Computed properties of K3TaSeTe3 (Cm)

This crystal was derived from K3TaSeTe3 (R3m) by rearranging the Se and Te atoms into a pattern of space group Cm.

We optimised the atoms and lattice with plane-wave HSE06 in VASP, keeping the symmetry. For comparison we relaxed it with r2SCAN (VASP) and PBEsol (GPAW).

Computing times, on virtual CPUs of a shared Intel Xeon server
Method | k-points | One run
HSE06 (VASP) | 2×2×2 | not given
PBEsol (GPAW) | 3×3×3 | 4.4 min on 8 CPUs
r2SCAN (VASP) | 3×3×3 | not given
One run is the wall time to compute the 16-atom cell from scratch, at fixed geometry with those k-points, plus any analysis of its bands, orbitals and charges, which differs between methods. Semilocal runs correct the energies, forces and stresses of HSE06 (VASP) for a coarse k-mesh, and a single run's time leaves them out.

Spin-orbit coupling is left out of the properties listed below, though the crystal holds Te. The HSE06 k-mesh is coarse, which can put its gap about 0.05 eV off.

The crystal is monoclinic (Cm). Its primitive cell in POSCAR format:
K3TaSeTe3
1.0
-4.9173 3.5667 -6.1778
5.251 6.6925 -0.4976
5.251 -2.9153 -6.0447
K Te Se Ta
6 6 2 2
Direct
0.761 0.6856 0.1761
0.2608 0.1848 0.6814
0.761 0.1761 0.6856
0.2608 0.6814 0.1848
0.3511 0.1815 0.1815
0.8316 0.6732 0.6732
0.0072 0.0132 0.0132
0.5039 0.5103 0.5103
0.1598 0.498 0.8721
0.1598 0.8721 0.498
0.9991 0.3552 0.3552
0.5046 0.8515 0.8515
0.6744 0.0101 0.357
0.6744 0.357 0.0101
0.8345 0.1843 0.1843
0.3386 0.6831 0.6831

In HSE06 another ordering, of space group Cm, lies 5 meV/atom lower.

Band gap (eV): HSE06 gives 2.14, r2SCAN gives 1.69, PBEsol gives 1.33
Formation energy (eV/atom): HSE06 gives −0.980, r2SCAN gives −1.052, PBEsol gives −0.799
Volume per atom (Å³): HSE06 gives 38.85, r2SCAN gives 38.18, PBEsol gives 35.79
Harmonic-mean electron mass (m_e): r2SCAN gives 0.996, PBEsol gives 0.966

In HSE06 the gap is direct in this ordered cell; the valence edge is mainly Te p; the conduction edge is mainly Ta d. The machine-learned potential SevenNet-0 has no result, as it relaxes the crystal to another structure.